Relaxed structures: CsBiS2

Films of CsBiS2 with (001) faces were cut to different thicknesses. Each has the bulk's composition, and bare surfaces. The in-plane lattice was held at the bulk's, and all atoms relaxed.

CsBiS2 (P21/c), relaxed in HSE06:
{"group": "P2_1/c", "cell": {"a": 8.128, "b": 9.557, "c": 7.443, "beta": 103.02}, "sites": [["Bi", "4e", 0.4115, 0.6657, 0.3609], ["Cs", "4e", 0.1271, 0.0702, 0.2894], ["S", "4e", 0.1967, 0.7444, 0.5408], ["S", "4e", 0.3266, 0.0871, 0.8073]]}

CsBiS2 (P21/c), relaxed in PBEsol:
{"group": "P2_1/c", "cell": {"a": 7.848, "b": 9.363, "c": 7.33, "beta": 101.98}, "sites": [["Bi", "4e", 0.4192, 0.6678, 0.3558], ["Cs", "4e", 0.1255, 0.0677, 0.2859], ["S", "4e", 0.1912, 0.7476, 0.5375], ["S", "4e", 0.3324, 0.0962, 0.8001]]}

The (001) surface of CsBiS2 (P21/c), 3.6 Å film, relaxed in HSE06:
8
Lattice="8.0995 0 0 0 9.5776 0 0 0 16.0665" pbc="T T F"
Cs 7.99 8.191 6.498
S 5.643 5.737 6.727
Bi 5.099 3.21 7.066
S 7.097 1.929 7.586
S 2.576 7.649 8.48
Bi 4.573 6.368 9
S 4.03 3.84 9.339
Cs 1.683 1.387 9.568

The (001) surface of CsBiS2 (P21/c), 3.6 Å film, relaxed in PBEsol:
8
Lattice="7.8486 0 0 0 9.3635 0 0 0 16.0665" pbc="T T F"
Cs 7.77 7.968 6.46
S 5.36 5.616 6.618
Bi 4.89 3.084 7.096
S 6.95 1.83 7.462
S 2.424 7.533 8.605
Bi 4.483 6.279 8.971
S 4.013 3.747 9.449
Cs 1.603 1.396 9.607

The (001) surface of CsBiS2 (P21/c), 3.6 Å film, relaxed in r2SCAN:
8
Lattice="7.973 0 0 0 9.6038 0 0 0 16.0665" pbc="T T F"
Cs 7.847 8.222 6.472
S 5.54 5.704 6.658
Bi 4.951 3.189 7.097
S 6.958 1.892 7.581
S 2.564 7.712 8.486
Bi 4.571 6.415 8.969
S 3.982 3.9 9.408
Cs 1.675 1.382 9.595

The (001) surface of CsBiS2 (P21/c), 7.2 Å film, relaxed in HSE06:
16
Lattice="8.0995 0 0 0 9.5776 0 0 0 19.6512" pbc="T T F"
S 5.975 5.704 6.748
Cs 7.692 8.611 6.656
Bi 4.94 3.485 7.056
S 6.883 2.108 7.908
S 2.546 7.604 7.994
Cs 0.464 4.976 9.022
Bi 4.464 6.607 9.122
S 3.834 4.004 9.333
S 6.625 8.792 10.318
Bi 5.996 1.818 10.529
Cs 1.896 0.188 10.629
S 7.914 2.815 11.658
S 3.576 6.896 11.743
Bi 5.519 8.274 12.595
S 4.484 0.916 12.903
Cs 2.767 3.823 12.995

The (001) surface of CsBiS2 (P21/c), 7.2 Å film, relaxed in PBEsol:
16
Lattice="7.8486 0 0 0 9.3635 0 0 0 19.6512" pbc="T T F"
Cs 7.456 8.424 6.619
S 5.831 5.576 6.797
Bi 4.869 3.313 7.116
S 2.505 7.5 7.892
S 6.888 2.063 7.993
Bi 4.348 6.449 9.117
Cs 0.427 5.037 9.231
S 3.711 3.774 9.395
S 6.424 8.456 10.256
Cs 1.86 0.355 10.42
Bi 5.787 1.767 10.534
S 3.248 6.744 11.658
S 7.63 2.818 11.76
Bi 5.266 7.995 12.535
S 4.304 0.895 12.854
Cs 2.679 3.743 13.032

The (001) surface of CsBiS2 (P21/c), 7.2 Å film, relaxed in r2SCAN:
16
Lattice="7.973 0 0 0 9.6038 0 0 0 19.6512" pbc="T T F"
Cs 7.495 8.634 6.643
S 5.93 5.658 6.736
Bi 4.937 3.422 7.086
S 2.543 7.625 7.867
S 6.938 2.142 8.008
Bi 4.394 6.599 9.088
S 3.755 3.957 9.343
Cs 0.396 5.18 9.266
S 6.541 8.759 10.308
Cs 1.927 0.378 10.385
Bi 5.902 1.797 10.564
S 3.358 6.944 11.644
S 7.753 2.823 11.784
Bi 5.359 8.224 12.565
S 4.366 0.856 12.915
Cs 2.801 3.832 13.009

The (001) surface of CsBiS2 (P21/c), 10.8 Å film, relaxed in HSE06:
24
Lattice="8.0995 0 0 0 9.5776 0 0 0 23.2359" pbc="T T F"
Cs 7.876 8.715 6.655
S 6.366 5.8 6.857
Bi 5.331 3.577 7.017
S 2.87 7.698 7.713
S 7.262 2.249 8.077
S 3.961 4.014 9.115
Bi 4.619 6.67 9.063
Cs 0.633 5.313 9.439
Cs 2.26 0.759 9.87
S 6.881 8.721 10.266
Bi 6.135 1.554 10.406
S 3.231 7.039 11.456
S 8.015 2.538 11.78
Bi 5.111 8.023 12.83
S 4.365 0.857 12.97
Cs 0.887 8.818 13.366
Cs 2.513 4.264 13.797
S 7.285 5.564 14.121
Bi 6.627 2.907 14.173
S 3.984 7.328 15.159
S 0.276 1.88 15.523
Bi 5.915 6.001 16.219
S 4.88 3.778 16.379
Cs 3.37 0.863 16.581

The (001) surface of CsBiS2 (P21/c), 10.8 Å film, relaxed in PBEsol:
24
Lattice="7.8486 0 0 0 9.3635 0 0 0 23.2359" pbc="T T F"
Cs 7.695 8.484 6.642
S 6.229 5.639 6.878
Bi 5.208 3.398 7.072
S 2.846 7.563 7.713
S 7.175 2.119 8.113
Bi 4.575 6.511 9.1
S 3.909 3.786 9.235
Cs 0.66 5.171 9.465
Cs 2.159 0.695 9.894
S 6.65 8.399 10.313
Bi 5.898 1.523 10.422
S 3.113 6.847 11.446
S 7.784 2.516 11.79
Bi 4.999 7.84 12.814
S 4.247 0.965 12.923
Cs 0.89 8.669 13.342
Cs 2.389 4.192 13.77
S 6.989 5.578 14.001
Bi 6.323 2.853 14.136
S 3.722 7.244 15.123
S 0.203 1.801 15.523
Bi 5.69 5.965 16.164
S 4.669 3.724 16.358
Cs 3.203 0.879 16.594

The (001) surface of CsBiS2 (P21/c), 10.8 Å film, relaxed in r2SCAN:
24
Lattice="7.973 0 0 0 9.6038 0 0 0 23.2359" pbc="T T F"
Cs 7.731 8.717 6.636
S 6.293 5.764 6.836
Bi 5.239 3.545 7.044
S 2.86 7.709 7.684
S 7.207 2.231 8.082
Bi 4.591 6.68 9.069
S 3.923 3.991 9.192
Cs 0.598 5.344 9.513
Cs 2.213 0.739 9.847
S 6.795 8.706 10.266
Bi 6.029 1.541 10.4
S 3.168 7.069 11.444
S 7.902 2.534 11.792
Bi 5.041 8.062 12.836
S 4.275 0.897 12.969
Cs 0.885 8.865 13.389
Cs 2.499 4.26 13.723
S 7.148 5.613 14.044
Bi 6.479 2.923 14.167
S 3.863 7.372 15.154
S 0.237 1.895 15.552
Bi 5.831 6.059 16.192
S 4.777 3.84 16.4
Cs 3.339 0.887 16.6
